Relaxed structures: La2NiAgZn

The amount of Li in La2NiAgZn was varied, by putting it in place of one Ag atom in cells of 40 and 20 atoms. In each cell the atoms and the lattice relaxed.

La2NiAgZn (P21/m), relaxed in PBEsol:
{"group": "P2_1/m", "cell": {"a": 7.269, "b": 4.476, "c": 7.435, "beta": 111.73}, "sites": [["Ag", "2e", 0.3439, 0.25, 0.6491], ["La", "2e", 0.1287, 0.75, 0.3467], ["La", "2e", 0.2896, 0.75, 0.9591], ["Ni", "2e", 0.0927, 0.25, 0.0708], ["Zn", "2e", 0.4343, 0.25, 0.3178]]}

La2NiAgZn (P21/m), relaxed in r2SCAN+rVV10:
{"group": "P2_1/m", "cell": {"a": 7.299, "b": 4.53, "c": 7.529, "beta": 112.16}, "sites": [["Ag", "2e", 0.346, 0.25, 0.6472], ["La", "2e", 0.1307, 0.75, 0.3462], ["La", "2e", 0.2871, 0.75, 0.9583], ["Ni", "2e", 0.0928, 0.25, 0.0721], ["Zn", "2e", 0.4341, 0.25, 0.3154]]}

La2NiAgZn (P21/m), relaxed in HISS:
{"group": "P2_1/m", "cell": {"a": 7.471, "b": 4.613, "c": 7.579, "beta": 112.85}, "sites": [["Ag", "2e", 0.3455, 0.25, 0.6495], ["La", "2e", 0.1333, 0.75, 0.345], ["La", "2e", 0.2803, 0.75, 0.956], ["Ni", "2e", 0.0927, 0.25, 0.0716], ["Zn", "2e", 0.4327, 0.25, 0.3147]]}

La2NiAgZn (P21/m), relaxed in HSE06:
{"group": "P2_1/m", "cell": {"a": 7.488, "b": 4.578, "c": 7.578, "beta": 112.74}, "sites": [["Ag", "2e", 0.343, 0.25, 0.6511], ["La", "2e", 0.1319, 0.75, 0.345], ["La", "2e", 0.2814, 0.75, 0.9574], ["Ni", "2e", 0.093, 0.25, 0.0722], ["Zn", "2e", 0.4337, 0.25, 0.3165]]}

Li substituting for Ag in La2NiAgZn (P21/m), 12.5% Li, relaxed in r2SCAN:
40
Lattice="0 -9.14 0 4.4678 -4.57 7.0141 -10.193 0 7.1165" pbc="T T T"
La 0.014 -5.713 2.434
La -0.02 -1.143 2.417
Ag -3.549 -5.713 2.51
Ag -3.55 -1.143 2.529
Ag 0.713 -7.993 4.544
Ag 0.713 -3.432 4.544
La -2.837 -7.989 4.632
La -2.837 -3.436 4.632
Zn 2.147 -10.283 4.839
Zn -5.141 -5.713 4.876
Zn 2.143 -5.713 4.897
Zn -5.13 -1.143 4.875
Ni 3.995 -10.283 6.51
Ni 4.002 -5.713 6.485
Ni -3.327 -10.283 6.566
Ni -3.351 -5.713 6.58
La -0.647 -10.283 6.747
La -8.004 -1.143 6.732
La -7.954 -5.713 6.793
La -0.653 -5.713 6.775
La 2.256 -12.569 7.346
La 2.256 -7.996 7.346
La -5.073 -8.017 7.356
La -5.073 -3.408 7.356
Ni -9.714 -7.991 7.594
Ni -2.382 -8.004 7.56
Ni -9.714 -3.434 7.594
Ni -2.382 -3.422 7.56
Zn -0.565 -12.557 9.247
Zn -0.565 -8.008 9.247
Zn -7.898 -8.002 9.275
Zn -7.898 -3.423 9.275
Ag -6.443 -10.283 9.539
La -2.885 -10.283 9.495
La -2.821 -5.713 9.495
Li -6.551 -5.713 9.762
Ag -2.161 -12.562 11.602
Ag -2.161 -8.003 11.602
La -5.728 -12.505 11.722
La -5.728 -8.061 11.722

Li substituting for Ag in La2NiAgZn (P21/m), 12.5% Li, relaxed in PBEsol:
40
Lattice="0 -8.9818 0 4.4663 -4.4909 6.9267 -10.0163 0 6.9175" pbc="T T T"
Ag -3.447 -5.614 2.431
La -0.005 -5.614 2.392
Ag -3.465 -1.123 2.449
La -0.041 -1.123 2.384
La -2.733 -7.852 4.529
Ag 0.702 -7.856 4.48
La -2.733 -3.375 4.529
Ag 0.702 -3.371 4.48
Zn 2.175 -10.105 4.728
Zn -5.037 -5.614 4.712
Zn -5.032 -1.123 4.722
Zn 2.161 -5.614 4.782
Ni -3.247 -10.105 6.435
Ni 3.994 -10.105 6.432
Ni 4.001 -5.614 6.405
Ni -3.27 -5.614 6.451
La -0.557 -10.105 6.643
La -7.784 -5.614 6.623
La -7.816 -1.123 6.599
La -0.569 -5.614 6.667
La 2.257 -12.354 7.214
La -4.99 -7.876 7.173
La 2.257 -7.855 7.214
La -4.99 -3.351 7.173
Ni -9.533 -7.854 7.39
Ni -2.297 -7.865 7.411
Ni -9.533 -3.373 7.39
Ni -2.297 -3.363 7.411
Zn -0.494 -12.336 9.119
Zn -7.738 -7.861 9.1
Zn -0.494 -7.873 9.119
Zn -7.738 -3.367 9.1
Ag -6.252 -10.105 9.332
La -2.819 -10.105 9.313
La -2.746 -5.614 9.316
Li -6.361 -5.614 9.501
Ag -2.084 -12.346 11.395
Ag -2.084 -7.863 11.395
La -5.53 -12.3 11.472
La -5.53 -7.91 11.472

Li substituting for Ag in La2NiAgZn (P21/m), 12.5% Li, relaxed in r2SCAN+rVV10:
40
Lattice="0 -9.0964 0 4.4397 -4.5482 6.9704 -10.0915 0 7.0483" pbc="T T T"
La -0.012 -5.685 2.409
La -0.045 -1.137 2.396
Ag -3.498 -5.685 2.495
Ag -3.505 -1.137 2.513
Ag 0.699 -7.956 4.502
Ag 0.699 -3.415 4.502
La -2.777 -7.952 4.599
La -2.777 -3.419 4.599
Zn 2.14 -10.233 4.779
Zn -5.086 -5.685 4.808
Zn 2.127 -5.685 4.839
Zn -5.077 -1.137 4.813
Ni 3.973 -5.685 6.436
Ni -3.29 -10.233 6.511
Ni 3.969 -10.233 6.462
Ni -3.314 -5.685 6.524
La -0.611 -10.233 6.713
La -7.853 -5.685 6.745
La -0.621 -5.685 6.741
La -7.902 -1.137 6.692
La 2.231 -12.509 7.277
La -5.033 -7.977 7.284
La 2.231 -7.958 7.277
La -5.033 -3.394 7.284
Ni -9.614 -7.953 7.527
Ni -2.345 -7.966 7.508
Ni -9.614 -3.417 7.527
Ni -2.345 -3.404 7.508
Zn -0.543 -12.497 9.203
Zn -7.816 -7.962 9.219
Zn -0.543 -7.97 9.203
Zn -7.816 -3.409 9.219
La -2.87 -10.233 9.42
La -2.806 -5.685 9.421
Ag -6.361 -10.233 9.472
Li -6.465 -5.685 9.681
Ag -2.134 -12.503 11.508
Ag -2.134 -7.964 11.508
La -5.631 -12.453 11.626
La -5.631 -8.014 11.626

Li substituting for Ag in La2NiAgZn (P21/m), 12.5% Li, relaxed in HISS:
40
Lattice="0 -9.3112 0 4.4917 -4.6556 6.9754 -10.2924 0 7.1059" pbc="T T T"
La 0.005 -5.819 2.418
La -0.024 -1.164 2.403
Ag -3.592 -5.819 2.509
Ag -3.583 -1.164 2.524
Ag 0.712 -8.141 4.523
Ag 0.712 -3.498 4.523
La -2.873 -8.137 4.627
La -2.873 -3.502 4.627
Zn 2.172 -10.475 4.811
Zn -5.196 -5.819 4.867
Zn 2.174 -5.819 4.858
Zn -5.178 -1.164 4.864
Ni 4.016 -10.475 6.496
Ni 4.033 -5.819 6.476
Ni -3.366 -10.475 6.561
Ni -3.393 -5.819 6.572
La -0.685 -10.475 6.703
La -0.69 -5.819 6.727
La -8.099 -1.164 6.728
La -8.071 -5.819 6.762
La 2.284 -12.801 7.321
La -5.113 -8.163 7.344
La 2.284 -8.149 7.321
La -5.113 -3.476 7.344
Ni -2.424 -8.151 7.513
Ni -2.424 -3.488 7.513
Ni -9.812 -8.138 7.572
Ni -9.812 -3.501 7.572
Zn -0.597 -12.796 9.205
Zn -0.597 -8.154 9.205
Zn -7.989 -8.148 9.262
Zn -7.989 -3.491 9.262
La -2.93 -10.475 9.443
La -2.87 -5.819 9.447
Ag -6.509 -10.475 9.524
Li -6.587 -5.819 9.705
Ag -2.212 -12.8 11.552
Ag -2.212 -8.15 11.552
La -5.796 -12.756 11.696
La -5.796 -8.194 11.696

Li substituting for Ag in La2NiAgZn (P21/m), 12.5% Li, relaxed in HSE06:
40
Lattice="0 -9.23 0 4.5168 -4.615 6.9884 -10.3082 0 7.0926" pbc="T T T"
La 0.001 -5.769 2.418
La -0.033 -1.154 2.403
Ag -3.567 -5.769 2.493
Ag -3.564 -1.154 2.509
Ag 0.693 -8.072 4.541
Ag 0.693 -3.466 4.541
La -2.857 -8.067 4.628
La -2.857 -3.471 4.628
Zn 2.184 -10.384 4.804
Zn -5.202 -5.769 4.845
Zn 2.185 -5.769 4.847
Zn -5.185 -1.154 4.842
Ni 4.039 -10.384 6.498
Ni 4.051 -5.769 6.475
Ni -3.365 -10.384 6.553
Ni -3.391 -5.769 6.564
La -0.67 -10.384 6.723
La -0.675 -5.769 6.745
La -8.107 -1.154 6.729
La -8.075 -5.769 6.763
La 2.3 -12.691 7.317
La -5.118 -8.091 7.328
La 2.3 -8.076 7.317
La -5.118 -3.446 7.328
Ni -2.415 -8.08 7.524
Ni -2.415 -3.458 7.524
Ni -9.824 -8.07 7.566
Ni -9.824 -3.468 7.566
Zn -0.58 -12.683 9.228
Zn -0.58 -8.084 9.228
Zn -7.991 -8.075 9.268
Zn -7.991 -3.462 9.268
La -2.936 -10.384 9.444
La -2.873 -5.769 9.45
Ag -6.485 -10.384 9.506
Li -6.582 -5.769 9.69
Ag -2.221 -12.688 11.569
Ag -2.221 -8.079 11.569
La -5.776 -12.64 11.693
La -5.776 -8.127 11.693

Li substituting for Ag in La2NiAgZn (P21/m), 25% Li, relaxed in r2SCAN:
20
Lattice="4.4853 0 7.001 -7.3643 4.5785 0.0556 -7.3643 -4.5785 0.0556" pbc="T T T"
La -2.208 1.175 0.324
La -9.572 1.114 0.38
Ni -6.878 -3.427 0.531
Ni -6.878 1.137 0.531
Zn -5.05 -3.415 2.2
Zn -5.05 1.126 2.2
La -7.34 -1.145 2.476
La -7.316 3.434 2.49
Ag -10.954 -1.145 2.561
Li -3.709 -1.145 2.638
Ag 0.729 1.156 4.534
La -2.893 -3.48 4.646
Ag -6.636 1.133 4.59
La -2.893 1.19 4.646
Zn -5.199 -1.145 4.912
Zn -5.189 3.434 4.916
Ni -3.343 -1.145 6.521
La -0.672 -1.145 6.637
Ni -3.362 3.434 6.586
La -8.021 -1.145 6.803

Li substituting for Ag in La2NiAgZn (P21/m), 25% Li, relaxed in PBEsol:
20
Lattice="4.4819 0 6.9088 -7.2707 4.4991 -0.0016 -7.2707 -4.4991 -0.0016" pbc="T T T"
La -9.481 1.093 0.268
La -2.21 1.156 0.27
Ni -6.785 -3.365 0.474
Ni -6.785 1.115 0.474
Zn -4.974 -3.354 2.173
Zn -4.974 1.105 2.173
Ag -10.76 -1.125 2.432
La -7.274 -1.125 2.378
La -7.248 3.374 2.39
Li -3.595 -1.125 2.53
La -2.77 -3.416 4.538
Ag -6.562 1.114 4.465
Ag 0.709 1.136 4.466
La -2.77 1.167 4.538
Zn -5.087 -1.125 4.732
Zn -5.076 3.374 4.739
Ni -3.254 -1.125 6.375
Ni -3.278 3.374 6.447
La -0.581 -1.125 6.544
La -7.838 -1.125 6.65

Li substituting for Ag in La2NiAgZn (P21/m), 25% Li, relaxed in r2SCAN+rVV10:
20
Lattice="4.4554 0 6.954 -7.299 4.5577 0.0448 -7.299 -4.5577 0.0448" pbc="T T T"
La -9.505 1.112 0.343
La -2.206 1.167 0.298
Ni -6.814 -3.41 0.523
Ni -6.814 1.131 0.523
Zn -5.003 -3.4 2.205
Zn -5.003 1.121 2.205
La -7.304 -1.139 2.446
Ag -10.839 -1.139 2.538
La -7.279 3.418 2.453
Li -3.658 -1.139 2.62
Ag -6.589 1.13 4.537
Ag 0.71 1.149 4.492
La -2.827 -3.457 4.607
La -2.827 1.178 4.607
Zn -5.149 -1.139 4.845
Zn -5.132 3.418 4.837
Ni -3.305 -1.139 6.461
Ni -3.325 3.418 6.521
La -0.634 -1.139 6.616
La -7.923 -1.139 6.76

Li substituting for Ag in La2NiAgZn (P21/m), 25% Li, relaxed in HISS:
20
Lattice="4.4992 0 6.9661 -7.4173 4.6535 0.0747 -7.4173 -4.6535 0.0747" pbc="T T T"
La -2.212 1.195 0.318
La -9.629 1.131 0.393
Ni -6.932 -3.484 0.544
Ni -6.932 1.157 0.544
Zn -5.1 -3.472 2.226
Zn -5.1 1.145 2.226
La -7.416 -1.163 2.472
La -7.398 3.49 2.487
Ag -11.026 -1.163 2.594
Li -3.7 -1.163 2.621
Ag 0.703 1.174 4.511
Ag -6.714 1.153 4.586
La -2.908 -3.525 4.654
La -2.908 1.199 4.654
Zn -5.237 -1.163 4.883
Zn -5.231 3.49 4.901
Ni -3.383 -1.163 6.518
La -0.715 -1.163 6.63
Ni -3.402 3.49 6.586
La -8.113 -1.163 6.807

Li substituting for Ag in La2NiAgZn (P21/m), 25% Li, relaxed in HSE06:
20
Lattice="4.5225 0 6.9751 -7.434 4.6201 0.0609 -7.434 -4.6201 0.0609" pbc="T T T"
La -2.218 1.187 0.309
La -9.653 1.123 0.369
Ni -6.946 -3.459 0.535
Ni -6.946 1.149 0.535
Zn -5.104 -3.444 2.228
Zn -5.104 1.134 2.228
La -7.431 -1.155 2.46
La -7.418 3.465 2.474
Ag -11.025 -1.155 2.561
Li -3.699 -1.155 2.602
Ag 0.691 1.166 4.527
La -2.897 -3.503 4.647
Ag -6.743 1.144 4.588
La -2.897 1.193 4.647
Zn -5.239 -1.155 4.861
Zn -5.235 3.465 4.879
Ni -3.379 -1.155 6.509
La -0.701 -1.155 6.632
Ni -3.399 3.465 6.575
La -8.115 -1.155 6.802
